Computed properties of LaBN2 (R-3m)

The starting structure is a calculated one from the Alexandria database (agm002755873).

How was it computed?
Structure relaxed by r2SCAN in the program VASP. Also run on that structure: the hybrid HSE06 (Quantum ESPRESSO).

Computing times, on virtual CPUs of a shared Intel Xeon server
Method | k-points | One run
r2SCAN (VASP) | 8×8×8 | not given
MS2 (VASP) | 8×8×8 | not given
TASK (GPAW) | 8×8×8 | 5.2 min on 2 CPUs
M08-HX (VASP) | 5×5×5 | not given
HSE06 (Quantum ESPRESSO) | 5×5×5 | not given
One run is the wall time to compute the 4-atom cell from scratch, at fixed geometry with those k-points, plus any analysis of its bands, orbitals and charges, which differs between methods.

The HSE06 k-mesh misses a band edge, which was reached by a step of 0.16 eV along the r2SCAN bands. For the thermal conductivity, force constants were fitted to randomly displaced supercells, with k-meshes of their own, for the phonons' Boltzmann equation with three-phonon, four-phonon and isotope scattering. The crystal is perfect, ordered and at its 0 K volume, and conduction and scattering by electrons are left out. With r2SCAN or PBEsol, half of about 90 measured crystals came within a fifth and nine in ten within a factor of 2, not counting the softest and most anharmonic, for which no value is given. Where no program gave Born charges under r2SCAN, PBEsol's were used, which in eleven tests changed a value by up to 4%. A random alloy can conduct several times less than an ordered one, and tens of times less if its masses differ widely. A learned potential lacks long-range dipole forces, and is typically 10 to 25% from DFT.

Where are the atoms?
The crystal is trigonal (R-3m). Its primitive cell in JSON:
{"lattice_angstrom": [[-1.9653, 0.0, 3.404], [-1.9653, 0.0, -3.404], [1.9653, -5.0099, 1.1347]], "species": ["B", "N", "N", "La"], "fractional": [[0.5, 0.0, 0.5], [0.589, 0.178, 0.767], [0.411, 0.822, 0.233], [0.0, 0.0, 0.0]]}

What does the calculation predict?
Band gap (eV): r2SCAN gives 3.12, HSE06 gives 3.73
Formation energy (eV/atom): r2SCAN gives −1.534
Volume per atom (Å³): r2SCAN gives 16.76
Mean lattice thermal conductivity at 300 K (W/(m K)): r2SCAN gives 16.7

In r2SCAN the gap is indirect; the valence edge is mainly N p; the conduction edge is mainly N s, La d and N p. M08-HX typically makes a semiconductor's gap 2.1 eV too wide. The hybrid M08-HX in the program VASP disagrees on the band gap, giving 5.47 eV.

What has been measured?
A sample of this composition has been made, with a cell that fits P-1 (quoted by Reckeweg et al., 1999).

What is known of its stability?
At 0 K, r2SCAN finds no imaginary vibration at the zone centre.